Ti6Al2P (P-62m)

This crystal was modelled from Ti6Ga2P (P-62m) by replacing Ga by Al.

Method
We optimised the atoms and lattice with plane-wave r2SCAN in VASP, keeping the symmetry. We then ran MGGAC (VASP) on the result. For comparison we relaxed it with PBEsol (VASP) and the machine-learned potential PET-OMat-S.

Computing times, on virtual CPUs of a shared Intel Xeon server
Method | k-points | One run
r2SCAN (VASP) | 5×5×9 | 3.4 min on 1 CPU
PBEsol (VASP) | 5×5×9 | 75 s on 1 CPU
MGGAC (VASP) | 5×5×9 | 3.7 min on 1 CPU
rSCAN (VASP) | 5×5×9 | 3.2 min on 1 CPU
PET-OMat-S | n/a | under 1 s on 1 CPU
One run is the wall time to compute the 9-atom cell from scratch, at fixed geometry with those k-points, plus any analysis of its bands, orbitals and charges, which differs between methods.

The formation energy's elemental references include orthorhombic P. MGGAC is a meta-GGA whose exchange comes from a model hole and depends on the kinetic energy density alone. The density of states is a broadened average over interpolated bands, and can be 20% or more from the value at the Fermi level itself.

Structure
The crystal is hexagonal, P-62m (No. 189), with a = 7.133 Å, c = 3.310 Å. Its sites are P 1b (0, 0, 1/2); Ti 3f (0, 0.2556, 0), 3g (0, 0.6114, 1/2); Al 2c (1/3, 2/3, 0).

Stability
At 0 K, PET-OMat-S finds no imaginary vibration in a supercell of 36 atoms.

Properties
Property | Method and value
Formation energy (eV/atom) | r2SCAN gives −0.615, PBEsol gives −0.583, PET-OMat-S gives −0.560
Volume per atom (Å³) | r2SCAN gives 16.20, PBEsol gives 15.84, PET-OMat-S gives 16.35
Bulk modulus (GPa) | PET-OMat-S gives 120
Density of states at E_F (states/eV per atom) | r2SCAN gives 0.71, PBEsol gives 0.84, MGGAC gives 0.63

It has no band gap in r2SCAN, and the states at the Fermi level are mainly Ti d.